Relaxed structures: Ga2Se2Te

In Ga2Se2Te, one Te atom in 6 was replaced by As, Sb or Bi. All runs used one cell of 30 atoms, in which the atoms and the lattice relaxed.

Ga2Se2Te (I41md), relaxed in r2SCAN+D4:
{"group": "I4_1md", "cell": {"a": 7.291, "c": 10.705}, "sites": [["Ga", "8b", 0, 0.2748, 0.25], ["Se", "8b", 0, 0.2496, 0.025], ["Te", "4a", 0, 0, 0.3996]]}

As substituting for Te in Ga2Se2Te (I41md), 1 in 6, spin-polarized, relaxed in HSE06:
30
Lattice="0 7.3439 0 7.3102 0 0 -3.6551 -3.6719 -16.4073" pbc="T T T"
Ga 3.655 -2.019 -16.404
Ga 3.655 2.019 -16.404
Te 0 0 -15.264
Se 3.655 -1.82 -13.981
Se 3.655 1.82 -13.981
Ga -2.011 0 -13.676
Ga 2.011 0 -13.676
Te 0 3.672 -12.533
Se -1.812 0 -11.253
Se 1.812 0 -11.253
Ga 0 -1.664 -10.936
Ga 0 1.664 -10.936
As 3.655 3.672 -9.706
Se 0 -1.873 -8.524
Se 0 1.873 -8.524
Ga -1.705 3.672 -8.219
Ga 1.705 3.672 -8.219
Te 3.655 0 -7.026
Se 1.832 3.672 -5.772
Se 5.478 3.672 -5.772
Ga 3.655 2.035 -5.454
Ga 3.655 5.309 -5.454
Te 0 0 -4.321
Se 3.655 1.819 -3.034
Se 3.655 5.525 -3.034
Ga 2.008 0 -2.73
Ga 5.302 0 -2.73
Te 0 3.672 -1.577
Se 1.814 0 -0.307
Se 5.497 0 -0.307

As substituting for Te in Ga2Se2Te (I41md), 1 in 6, spin-polarized, relaxed in PBEsol:
30
Lattice="0 7.234 0 7.2154 0 0 -3.6077 -3.617 -16.1054" pbc="T T T"
Te 0 0 -15.048
Se 3.608 -1.832 -13.691
Se 3.608 1.832 -13.691
Ga -1.982 0 -13.426
Ga 1.982 0 -13.426
Te 0 3.617 -12.374
Se -1.826 0 -11.011
Se 1.826 0 -11.011
Ga 0 -1.644 -10.736
Ga 0 1.644 -10.736
As 3.608 3.617 -9.58
Se 0 -1.813 -8.331
Se 0 1.813 -8.331
Ga -1.7 3.617 -8.07
Ga 1.7 3.617 -8.07
Te 3.608 0 -6.965
Se 1.767 3.617 -5.629
Se 5.448 3.617 -5.629
Ga 3.608 2.005 -5.355
Ga 3.608 5.229 -5.355
Te 0 0 -4.309
Se 3.608 1.831 -2.942
Se 3.608 5.403 -2.942
Ga 1.979 0 -2.683
Ga 5.236 0 -2.683
Te 0 3.617 -1.621
Se 1.828 0 -0.266
Se 5.387 0 -0.266
Ga 0 1.632 -0.001
Ga 0 5.602 -0.001

As substituting for Te in Ga2Se2Te (I41md), 1 in 6, spin-polarized, relaxed in r2SCAN:
30
Lattice="0 7.3226 0 7.2931 0 0 -3.6466 -3.6613 -16.2891" pbc="T T T"
Ga -3.647 -2.014 -16.286
Ga -3.647 2.014 -16.286
Te 0 0 -15.171
Se 3.647 -1.824 -13.868
Se 3.647 1.824 -13.868
Ga -2.007 0 -13.577
Ga 2.007 0 -13.577
Te 0 3.661 -12.464
Se -1.816 0 -11.159
Se 1.816 0 -11.159
Ga 0 -1.659 -10.858
Ga 0 1.659 -10.858
As 3.647 3.661 -9.652
Se 0 -1.861 -8.451
Se 0 1.861 -8.451
Ga -1.705 3.661 -8.163
Ga 1.705 3.661 -8.163
Te 3.647 0 -7
Se 1.82 3.661 -5.72
Se 5.473 3.661 -5.72
Ga 3.647 2.03 -5.417
Ga 3.647 5.292 -5.417
Te 0 0 -4.311
Se 3.647 1.822 -3.002
Se 3.647 5.501 -3.002
Ga 2.004 0 -2.712
Ga 5.289 0 -2.712
Te 0 3.661 -1.587
Se 1.817 0 -0.293
Se 5.476 0 -0.293

As substituting for Te in Ga2Se2Te (I41md), 1 in 6, spin-polarized, relaxed in r2SCAN+D4:
30
Lattice="0 7.2692 0 7.2439 0 0 -3.622 -3.6346 -16.1071" pbc="T T T"
Ga -3.622 -1.997 -16.104
Ga -3.622 1.997 -16.104
Te 0 0 -15.033
Se 3.622 -1.824 -13.694
Se 3.622 1.824 -13.694
Ga -1.992 0 -13.425
Ga 1.992 0 -13.425
Te 0 3.635 -12.358
Se -1.817 0 -11.015
Se 1.817 0 -11.015
Ga 0 -1.649 -10.737
Ga 0 1.649 -10.737
As 3.622 3.635 -9.576
Se 0 -1.836 -8.339
Se 0 1.836 -8.339
Ga -1.697 3.635 -8.075
Ga 1.697 3.635 -8.075
Te 3.622 0 -6.958
Se 1.795 3.635 -5.641
Se 5.449 3.635 -5.641
Ga 3.622 2.014 -5.36
Ga 3.622 5.256 -5.36
Te 0 0 -4.294
Se 3.622 1.822 -2.952
Se 3.622 5.447 -2.952
Ga 1.989 0 -2.682
Ga 5.255 0 -2.682
Te 0 3.635 -1.602
Se 1.818 0 -0.272
Se 5.426 0 -0.272

Sb substituting for Te in Ga2Se2Te (I41md), 1 in 6, spin-polarized, relaxed in HSE06:
30
Lattice="0 7.3427 0 7.3786 0 0 -3.6893 -3.6714 -16.3412" pbc="T T T"
Te 0 0 -15.18
Se 3.689 -1.813 -13.915
Se 3.689 1.813 -13.915
Ga -2.031 0 -13.609
Ga 2.031 0 -13.609
Te 0 3.671 -12.451
Se -1.82 0 -11.186
Se 1.82 0 -11.186
Ga 0 -1.656 -10.858
Ga 0 1.656 -10.858
Sb 3.689 3.671 -9.903
Se 0 -1.853 -8.449
Se 0 1.853 -8.449
Ga -1.683 3.671 -8.196
Ga 1.683 3.671 -8.196
Te 3.689 0 -7.016
Se 1.864 3.671 -5.749
Se 5.515 3.671 -5.749
Ga 3.689 2.035 -5.444
Ga 3.689 5.308 -5.444
Te 0 0 -4.292
Se 3.689 1.812 -3.022
Se 3.689 5.531 -3.022
Ga 2.03 0 -2.721
Ga 5.348 0 -2.721
Te 0 3.671 -1.58
Se 1.819 0 -0.297
Se 5.56 0 -0.297
Ga 0 1.652 0.002
Ga 0 5.691 0.002

Sb substituting for Te in Ga2Se2Te (I41md), 1 in 6, spin-polarized, relaxed in PBEsol:
30
Lattice="0 7.236 0 7.2781 0 0 -3.639 -3.618 -16.0231" pbc="T T T"
Te 0 0 -14.943
Se 3.639 -1.827 -13.603
Se 3.639 1.827 -13.603
Ga -2.002 0 -13.339
Ga 2.002 0 -13.339
Te 0 3.618 -12.274
Se -1.838 0 -10.924
Se 1.838 0 -10.924
Ga 0 -1.634 -10.642
Ga 0 1.634 -10.642
Sb 3.639 3.618 -9.797
Se 0 -1.793 -8.243
Se 0 1.793 -8.243
Ga -1.676 3.618 -8.052
Ga 1.676 3.618 -8.052
Te 3.639 0 -6.956
Se 1.799 3.618 -5.61
Se 5.479 3.618 -5.61
Ga 3.639 2.004 -5.345
Ga 3.639 5.232 -5.345
Te 0 0 -4.276
Se 3.639 1.825 -2.93
Se 3.639 5.411 -2.93
Ga 2.001 0 -2.67
Ga 5.277 0 -2.67
Te 0 3.618 -1.616
Se 1.833 0 -0.253
Se 5.445 0 -0.253
Ga 0 1.63 0.001
Ga 0 5.606 0.001

Sb substituting for Te in Ga2Se2Te (I41md), 1 in 6, spin-polarized, relaxed in r2SCAN:
30
Lattice="0 7.3225 0 7.3621 0 0 -3.6811 -3.6612 -16.2293" pbc="T T T"
Te 0 0 -15.095
Se 3.681 -1.816 -13.81
Se 3.681 1.816 -13.81
Ga -2.027 0 -13.517
Ga 2.027 0 -13.517
Te 0 3.661 -12.389
Se -1.825 0 -11.099
Se 1.825 0 -11.099
Ga 0 -1.651 -10.785
Ga 0 1.651 -10.785
Sb 3.681 3.661 -9.85
Se 0 -1.841 -8.381
Se 0 1.841 -8.381
Ga -1.68 3.661 -8.14
Ga 1.68 3.661 -8.14
Te 3.681 0 -6.989
Se 1.851 3.661 -5.698
Se 5.511 3.661 -5.698
Ga 3.681 2.031 -5.407
Ga 3.681 5.292 -5.407
Te 0 0 -4.283
Se 3.681 1.816 -2.991
Se 3.681 5.507 -2.991
Ga 2.027 0 -2.703
Ga 5.335 0 -2.703
Te 0 3.661 -1.591
Se 1.823 0 -0.284
Se 5.539 0 -0.284
Ga 0 1.647 0
Ga 0 5.676 0

Sb substituting for Te in Ga2Se2Te (I41md), 1 in 6, spin-polarized, relaxed in r2SCAN+D4:
30
Lattice="0 7.2676 0 7.3095 0 0 -3.6547 -3.6338 -16.0557" pbc="T T T"
Te 0 0 -14.966
Se 3.655 -1.816 -13.646
Se 3.655 1.816 -13.646
Ga -2.011 0 -13.373
Ga 2.011 0 -13.373
Te 0 3.634 -12.29
Se -1.826 0 -10.963
Se 1.826 0 -10.963
Ga 0 -1.641 -10.67
Ga 0 1.641 -10.67
Sb 3.655 3.634 -9.775
Se 0 -1.814 -8.273
Se 0 1.814 -8.273
Ga -1.672 3.634 -8.053
Ga 1.672 3.634 -8.053
Te 3.655 0 -6.947
Se 1.824 3.634 -5.619
Se 5.486 3.634 -5.619
Ga 3.655 2.014 -5.35
Ga 3.655 5.254 -5.35
Te 0 0 -4.269
Se 3.655 1.816 -2.942
Se 3.655 5.452 -2.942
Ga 2.01 0 -2.675
Ga 5.299 0 -2.675
Te 0 3.634 -1.607
Se 1.823 0 -0.264
Se 5.486 0 -0.264
Ga 0 1.636 -0.002
Ga 0 5.631 -0.002

Bi substituting for Te in Ga2Se2Te (I41md), 1 in 6, spin-polarized, relaxed in HSE06:
30
Lattice="0 7.348 0 7.4009 0 0 -3.7005 -3.674 -16.3086" pbc="T T T"
Te 0 0 -15.143
Se 3.7 -1.809 -13.883
Se 3.7 1.809 -13.883
Ga -2.035 0 -13.576
Ga 2.035 0 -13.576
Te 0 3.674 -12.397
Se -1.824 0 -11.153
Se 1.824 0 -11.153
Ga 0 -1.652 -10.807
Ga 0 1.652 -10.807
Bi 3.7 3.674 -10.013
Se 0 -1.846 -8.406
Se 0 1.846 -8.406
Ga -1.684 3.674 -8.195
Ga 1.684 3.674 -8.195
Te 3.7 0 -7.008
Se 1.876 3.674 -5.743
Se 5.525 3.674 -5.743
Ga 3.7 2.038 -5.44
Ga 3.7 5.31 -5.44
Te 0 0 -4.281
Se 3.7 1.811 -3.016
Se 3.7 5.537 -3.016
Ga 2.039 0 -2.718
Ga 5.362 0 -2.718
Te 0 3.674 -1.578
Se 1.82 0 -0.292
Se 5.581 0 -0.292
Ga 0 1.651 -0.001
Ga 0 5.697 -0.001

Bi substituting for Te in Ga2Se2Te (I41md), 1 in 6, spin-polarized, relaxed in PBEsol:
30
Lattice="0 7.2428 0 7.2985 0 0 -3.6493 -3.6214 -15.9856" pbc="T T T"
Te 0 0 -14.902
Se 3.649 -1.823 -13.566
Se 3.649 1.823 -13.566
Ga -2.006 0 -13.3
Ga 2.006 0 -13.3
Te 0 3.621 -12.216
Se -1.842 0 -10.885
Se 1.842 0 -10.885
Ga 0 -1.63 -10.587
Ga 0 1.63 -10.587
Bi 3.649 3.621 -9.91
Se 0 -1.786 -8.195
Se 0 1.786 -8.195
Ga -1.676 3.621 -8.05
Ga 1.676 3.621 -8.05
Te 3.649 0 -6.944
Se 1.811 3.621 -5.604
Se 5.488 3.621 -5.604
Ga 3.649 2.008 -5.339
Ga 3.649 5.235 -5.339
Te 0 0 -4.264
Se 3.649 1.824 -2.922
Se 3.649 5.419 -2.922
Ga 2.01 0 -2.667
Ga 5.289 0 -2.667
Te 0 3.621 -1.616
Se 1.834 0 -0.248
Se 5.464 0 -0.248
Ga 0 1.629 -0.002
Ga 0 5.613 -0.002

Bi substituting for Te in Ga2Se2Te (I41md), 1 in 6, spin-polarized, relaxed in r2SCAN:
30
Lattice="0 7.3283 0 7.3854 0 0 -3.6927 -3.6641 -16.1993" pbc="T T T"
Te 0 0 -15.061
Se 3.693 -1.812 -13.781
Se 3.693 1.812 -13.781
Ga -2.032 0 -13.486
Ga 2.032 0 -13.486
Te 0 3.664 -12.338
Se -1.828 0 -11.068
Se 1.828 0 -11.068
Ga 0 -1.647 -10.736
Ga 0 1.647 -10.736
Bi 3.693 3.664 -9.963
Se 0 -1.834 -8.339
Se 0 1.834 -8.339
Ga -1.681 3.664 -8.139
Ga 1.681 3.664 -8.139
Te 3.693 0 -6.98
Se 1.863 3.664 -5.692
Se 5.522 3.664 -5.692
Ga 3.693 2.035 -5.403
Ga 3.693 5.294 -5.403
Te 0 0 -4.272
Se 3.693 1.814 -2.984
Se 3.693 5.514 -2.984
Ga 2.036 0 -2.701
Ga 5.349 0 -2.701
Te 0 3.664 -1.59
Se 1.824 0 -0.28
Se 5.561 0 -0.28
Ga 0 1.646 -0.003
Ga 0 5.683 -0.003

Bi substituting for Te in Ga2Se2Te (I41md), 1 in 6, spin-polarized, relaxed in r2SCAN+D4:
30
Lattice="0 7.2738 0 7.331 0 0 -3.6655 -3.6369 -16.0278" pbc="T T T"
Te 0 0 -14.934
Se 3.666 -1.812 -13.62
Se 3.666 1.812 -13.62
Ga -2.014 0 -13.344
Ga 2.014 0 -13.344
Te 0 3.637 -12.239
Se -1.83 0 -10.934
Se 1.83 0 -10.934
Ga 0 -1.637 -10.622
Ga 0 1.637 -10.622
Bi 3.666 3.637 -9.888
Se 0 -1.807 -8.233
Se 0 1.807 -8.233
Ga -1.672 3.637 -8.052
Ga 1.672 3.637 -8.052
Te 3.666 0 -6.938
Se 1.835 3.637 -5.614
Se 5.496 3.637 -5.614
Ga 3.666 2.018 -5.346
Ga 3.666 5.256 -5.346
Te 0 0 -4.259
Se 3.666 1.815 -2.936
Se 3.666 5.459 -2.936
Ga 2.019 0 -2.673
Ga 5.312 0 -2.673
Te 0 3.637 -1.607
Se 1.825 0 -0.261
Se 5.506 0 -0.261
Ga 0 1.636 -0.005
Ga 0 5.638 -0.005
